Crystal record: CuAu6Al (P4/mmm)

This crystal was built from CoPt6Al (P4/mmm) by replacing Pt by Au, then replacing Co by Cu.

How was it computed?
PBEsol: plane-wave DFT (VASP), gave the structure
MACE-MPA-0: machine-learned potential, relaxed for itself

Computing times, on virtual CPUs of a shared Intel Xeon server
Method | k-points | One run
PBEsol (VASP) | 8×8×2 | 2 min on 6 CPUs
r2SCAN (VASP) | 8×8×2 | 5.1 min on 8 CPUs
MACE-MPA-0 | n/a | under 1 s on 1 CPU
One run is the wall time to compute the 16-atom cell from scratch, at fixed geometry with those k-points, plus any analysis of its bands, orbitals and charges, which differs between methods.

The density of states is a broadened average over interpolated bands, and can be 20% or more from the value at the Fermi level itself.

Where are the atoms?
The crystal is tetragonal, P4/mmm (No. 123), with a = 4.017 Å, c = 7.948 Å. Its sites are Al 1b (0, 0, 1/2); Cu 1a (0, 0, 0); Au 1c (1/2, 1/2, 0), 1d (1/2, 1/2, 1/2), 4i (0, 1/2, 0.249).

What is known of its stability?
At 0 K, MACE-MPA-0 finds a vibration that is very soft or unstable.

What does the calculation predict?
Formation energy (eV/atom): PBEsol gives −0.132, MACE-MPA-0 gives −0.106
Volume per atom (Å³): PBEsol gives 16.03, MACE-MPA-0 gives 16.95
Bulk modulus (GPa): MACE-MPA-0 gives 128
Density of states within 0.4 eV of E_F (states/eV per atom): PBEsol gives 0.34

It has no band gap in PBEsol.